Relaxed structures: TiVS3

In TiVS3, one S atom in 18 (4-fold site) was replaced by P, Se or Sb. All runs used one cell of 30 atoms, in which the atoms and the lattice relaxed.

P substituting for S (4-fold site) in TiVS3 (P21/m), 1 in 18, relaxed in r2SCAN:
30
Lattice="-6.0512 3.3257 -0.0215 -6.0507 -6.6504 -0.0209 3.8882 -0.0007 8.2802" pbc="T T T"
S -10.618 -2.495 -0.02
S -4.568 -2.488 0
S -4.578 0.829 0.018
V -8.638 -2.5 1.054
V -2.592 -2.484 1.082
V -2.592 0.827 1.086
S -6.697 -2.496 2.624
S -6.694 0.834 2.625
S -0.64 0.831 2.637
S -3.59 -4.159 2.696
S -3.578 -0.829 2.703
S -3.578 2.494 2.704
Ti -5.72 -4.163 4.065
Ti -5.756 -0.833 4.089
Ti 0.336 -0.824 4.083
Ti -8.544 -2.465 4.16
Ti -2.492 -2.524 4.182
Ti -2.486 0.83 4.171
S -4.636 -5.816 5.538
S -4.633 -2.5 5.53
S -4.625 0.835 5.526
S -7.57 -4.149 5.594
S -1.515 -0.839 5.613
P -1.533 -4.157 5.673
V -5.617 -0.828 7.124
V -5.625 -4.17 7.154
V 0.436 -0.821 7.173
S -3.64 -4.161 8.21
S -3.64 -0.83 8.232
S 2.417 -0.831 8.242

P substituting for S (4-fold site) in TiVS3 (P21/m), 1 in 18, relaxed in PBEsol (doubtful: it relaxed to a cell whose proportions differ from the given one's by over 8%):
30
Lattice="-5.9358 3.2311 -0.0135 -5.9346 -6.46 -0.0142 3.8039 0.0001 8.1904" pbc="T T T"
S -10.465 -2.424 0.016
S -4.53 -2.418 0.029
S -4.54 0.805 0.053
V -8.472 -2.424 1.062
V -2.543 -2.423 1.085
V -2.541 0.811 1.088
S -3.551 -4.04 2.631
S -6.571 -2.423 2.567
S -3.543 -0.804 2.645
S -6.569 0.81 2.57
S -0.63 0.808 2.574
S -3.538 2.424 2.641
Ti -5.605 -4.041 4.036
Ti 0.336 -0.8 4.048
Ti -8.406 -2.407 4.113
Ti -2.47 -2.439 4.127
Ti -5.631 -0.81 4.056
Ti -2.455 0.81 4.127
S -4.528 -5.649 5.524
S -4.528 -2.428 5.519
S -4.522 0.811 5.514
S -7.435 -4.023 5.586
S -1.496 -0.821 5.597
P -1.525 -4.038 5.663
V -5.522 -4.055 7.074
V -5.508 -0.804 7.057
V 0.423 -0.791 7.088
S -3.524 -4.038 8.092
S -3.519 -0.804 8.124
S 2.411 -0.807 8.132

Se substituting for S (4-fold site) in TiVS3 (P21/m), 1 in 18, relaxed in r2SCAN:
30
Lattice="-6.0477 3.33 -0.034 -6.0474 -6.6596 -0.034 3.9036 -0.0001 8.3259" pbc="T T T"
S -10.6 -2.5 -0.017
S -4.547 -2.496 0.016
S -4.57 0.832 -0.003
V -8.621 -2.489 1.049
V -2.567 -2.501 1.081
V -2.588 0.828 1.068
S -6.683 -2.495 2.627
S -6.682 0.832 2.626
S -0.633 0.831 2.647
S -3.571 -4.161 2.713
S -3.579 -0.819 2.688
S -3.58 2.484 2.69
Ti -5.715 -4.167 4.065
Ti -8.566 -2.549 4.126
Ti -5.692 -0.832 4.066
Ti 0.337 -0.829 4.1
Ti -2.514 -2.445 4.16
Ti -2.486 0.832 4.18
S -4.632 -5.833 5.539
S -4.63 -2.491 5.542
S -4.62 0.832 5.545
S -7.564 -4.172 5.597
S -1.515 -0.823 5.631
Se -1.585 -4.162 5.732
V -5.598 -4.166 7.171
V -5.559 -0.834 7.217
V 0.452 -0.827 7.208
S -3.621 -4.162 8.254
S -3.579 -0.833 8.269
S 2.435 -0.831 8.28

Se substituting for S (4-fold site) in TiVS3 (P21/m), 1 in 18, relaxed in PBEsol (doubtful: it relaxed to a cell whose proportions differ from the given one's by over 8%):
30
Lattice="-5.9323 3.2381 -0.0217 -5.9328 -6.4771 -0.0224 3.8133 0.0007 8.2337" pbc="T T T"
S -10.448 -2.431 0.027
S -4.51 -2.429 0.047
S -4.53 0.809 0.027
V -8.46 -2.429 1.067
V -2.523 -2.427 1.088
V -2.54 0.808 1.077
S -6.562 -2.426 2.578
S -3.544 -0.797 2.63
S -6.559 0.809 2.576
S -0.625 0.809 2.586
S -3.543 2.415 2.631
S -3.536 -4.047 2.651
Ti -5.603 -4.053 4.043
Ti -5.58 -0.808 4.044
Ti -8.425 -2.473 4.092
Ti -2.487 -2.384 4.114
Ti 0.337 -0.807 4.066
Ti -2.46 0.809 4.134
S -4.529 -5.671 5.53
S -4.528 -2.424 5.532
S -4.517 0.809 5.538
S -7.431 -4.056 5.592
S -1.496 -0.802 5.613
Se -1.575 -4.048 5.718
V -5.504 -4.048 7.096
V -5.46 -0.811 7.135
V 0.431 -0.807 7.121
S -3.516 -4.048 8.149
S -3.479 -0.81 8.174
S 2.422 -0.807 8.168

Sb substituting for S (4-fold site) in TiVS3 (P21/m), 1 in 18, relaxed in r2SCAN:
30
Lattice="-6.1023 3.3288 -0.0656 -6.1042 -6.6611 -0.0639 3.982 -0.0007 8.3289" pbc="T T T"
S -10.651 -2.509 -0.057
S -4.532 -2.477 0.008
S -4.609 0.823 0.001
V -8.657 -2.474 0.988
V -2.592 0.828 1.035
V -2.55 -2.527 1.064
S -6.745 -2.491 2.594
S -6.738 0.825 2.599
S -0.63 0.829 2.617
S -3.59 -4.166 2.674
S -3.602 -0.803 2.663
S -3.59 2.468 2.654
Ti -5.766 -4.179 4.009
Ti -8.67 -2.564 4.047
Ti -5.743 -0.839 4.046
Ti -2.56 -2.435 4.111
Ti 0.366 -0.81 4.075
Ti -2.479 0.829 4.158
S -4.673 -5.826 5.491
S -7.61 -4.168 5.545
S -4.674 -2.501 5.487
S -4.639 0.833 5.495
S -1.495 -0.832 5.602
Sb -1.71 -4.163 5.977
V -5.625 -4.211 7.125
V -5.491 -0.825 7.174
V 0.519 -0.794 7.182
S -3.626 -4.165 8.148
S -3.509 -0.837 8.229
S 2.504 -0.837 8.251

Sb substituting for S (4-fold site) in TiVS3 (P21/m), 1 in 18, relaxed in PBEsol (doubtful: it relaxed to a cell whose proportions differ from the given one's by over 8%):
30
Lattice="-5.9853 3.2316 -0.0505 -5.9884 -6.4688 -0.0507 3.8871 0.0014 8.2428" pbc="T T T"
S -10.505 -2.438 -0.007
S -4.498 -2.409 0.037
S -4.563 0.799 0.033
V -8.496 -2.407 1.006
V -2.534 0.805 1.043
V -2.505 -2.447 1.066
S -3.555 -4.042 2.618
S -6.629 -2.414 2.554
S -3.569 -0.78 2.603
S -6.617 0.801 2.556
S -0.627 0.803 2.565
S -3.556 2.396 2.593
Ti -5.656 -4.053 3.99
Ti -8.542 -2.501 4.015
Ti -5.593 -0.812 4.006
Ti 0.368 -0.794 4.045
Ti -2.542 -2.353 4.065
Ti -2.46 0.807 4.12
S -4.573 -5.655 5.486
S -4.575 -2.432 5.49
S -4.537 0.808 5.502
S -7.479 -4.033 5.551
S -1.475 -0.818 5.596
Sb -1.704 -4.042 5.962
V -5.534 -4.078 7.061
V -5.392 -0.81 7.111
V 0.494 -0.775 7.11
S -3.529 -4.043 8.056
S -3.408 -0.81 8.145
S 2.494 -0.81 8.146
